Relaxed structures: Cs4PF

Films of Cs4PF with (100) faces were cut to different thicknesses. Each has the bulk's composition, and bare surfaces. Indices refer to the conventional cell of the ordered crystal (Pmn21). The in-plane lattice was held at the bulk's, and all atoms relaxed.

The (100) surface of Cs4PF (Pmn21), 5.7 Å film, relaxed in PBEsol (Quantum ESPRESSO):
12
Lattice="8.656 0 0 0 10.7071 0 0 0 15.8387" pbc="T T F"
Cs 5.554 4.465 5.855
Cs 1.318 2.196 6.249
Cs 1.272 6.686 6.197
Cs 6.279 9.879 6.429
F 3.063 4.473 6.821
P 0.705 9.776 7.751
P 7.951 4.422 8.087
F 5.593 9.826 9.018
Cs 2.377 4.525 9.41
Cs 7.384 1.333 9.641
Cs 7.338 7.55 9.589
Cs 3.102 9.819 9.984

The (100) surface of Cs4PF (Pmn21), 8.5 Å film, relaxed in PBEsol (Quantum ESPRESSO):
18
Lattice="8.656 0 0 0 10.7071 0 0 0 18.6773" pbc="T T F"
Cs 1.462 2.119 5.418
Cs 1.468 6.812 5.434
Cs 6.084 9.801 6.495
Cs 5.443 4.446 6.597
F 2.674 4.46 6.557
P 0.781 9.824 6.703
Cs 8.006 1.08 9.339
Cs 1.98 4.451 9.339
P 7.229 4.471 9.339
Cs 8.022 7.851 9.339
Cs 2.998 9.836 9.339
F 5.877 9.812 9.339
P 0.781 9.824 11.974
Cs 5.443 4.446 12.081
F 2.674 4.46 12.12
Cs 6.084 9.801 12.183
Cs 1.468 6.812 13.243
Cs 1.462 2.119 13.259

The (100) surface of Cs4PF (Pmn21), 11.4 Å film, relaxed in PBEsol (Quantum ESPRESSO):
24
Lattice="8.656 0 0 0 10.7071 0 0 0 21.516" pbc="T T F"
Cs 1.357 2.312 6.209
Cs 1.363 6.609 6.213
Cs 6.073 4.472 6.305
Cs 5.699 9.808 6.404
F 3.394 4.458 6.595
P 0.355 9.813 7.01
P 8.352 4.46 8.866
F 5.309 9.805 9.185
Cs 3.028 4.461 9.316
Cs 7.508 1.044 9.414
Cs 7.519 7.879 9.42
Cs 2.49 9.83 9.66
Cs 6.166 4.476 11.856
Cs 1.137 2.526 12.096
Cs 1.148 6.397 12.102
Cs 5.628 9.814 12.2
F 3.347 4.451 12.331
P 0.304 9.813 12.65
P 8.301 4.46 14.506
F 5.262 9.811 14.921
Cs 2.957 4.454 15.112
Cs 2.583 9.826 15.211
Cs 7.293 1.255 15.303
Cs 7.299 7.666 15.307
